Relaxed structures: HfZr2Nb2N5

Biaxial strain was applied to HfZr2Nb2N5 in the (001) plane. Positive strain is tensile. Indices refer to the conventional cell of the ordered crystal (Immm). The atoms and the rest of the lattice relaxed, so that the only stress is the imposed one.

HfZr2Nb2N5 (Immm), +1% biaxial strain in the (001) plane, relaxed in PBEsol (Quantum ESPRESSO):
{"group": "Immm", "cell": {"a": 3.179, "b": 4.521, "c": 15.718}, "sites": [["Hf", "2d", 0, 0.5, 0], ["N", "2a", 0, 0, 0], ["N", "4i", 0, 0, 0.2044], ["N", "4i", 0, 0, 0.4013], ["Nb", "4j", 0, 0.5, 0.1992], ["Zr", "4j", 0, 0.5, 0.3956]]}

HfZr2Nb2N5 (Immm), +2% biaxial strain in the (001) plane, relaxed in PBEsol (Quantum ESPRESSO):
{"group": "Immm", "cell": {"a": 3.211, "b": 4.566, "c": 15.599}, "sites": [["Hf", "2d", 0, 0.5, 0], ["N", "2a", 0, 0, 0], ["N", "4i", 0, 0, 0.2041], ["N", "4i", 0, 0, 0.401], ["Nb", "4j", 0, 0.5, 0.1998], ["Zr", "4j", 0, 0.5, 0.3958]]}

HfZr2Nb2N5 (Immm), +3% biaxial strain in the (001) plane, relaxed in PBEsol (Quantum ESPRESSO):
{"group": "Immm", "cell": {"a": 3.242, "b": 4.611, "c": 15.487}, "sites": [["Hf", "2d", 0, 0.5, 0], ["N", "2a", 0, 0, 0], ["N", "4i", 0, 0, 0.2039], ["N", "4i", 0, 0, 0.4009], ["Nb", "4j", 0, 0.5, 0.2002], ["Zr", "4j", 0, 0.5, 0.3958]]}

HfZr2Nb2N5 (Immm), +3% biaxial strain in the (001) plane, other dimensions held, relaxed in PBEsol (Quantum ESPRESSO):
{"group": "Immm", "cell": {"a": 3.242, "b": 4.611, "c": 15.851}, "sites": [["Hf", "2d", 0, 0.5, 0], ["N", "2a", 0, 0, 0], ["N", "4i", 0, 0, 0.2042], ["N", "4i", 0, 0, 0.4013], ["Nb", "4j", 0, 0.5, 0.1999], ["Zr", "4j", 0, 0.5, 0.3954]]}
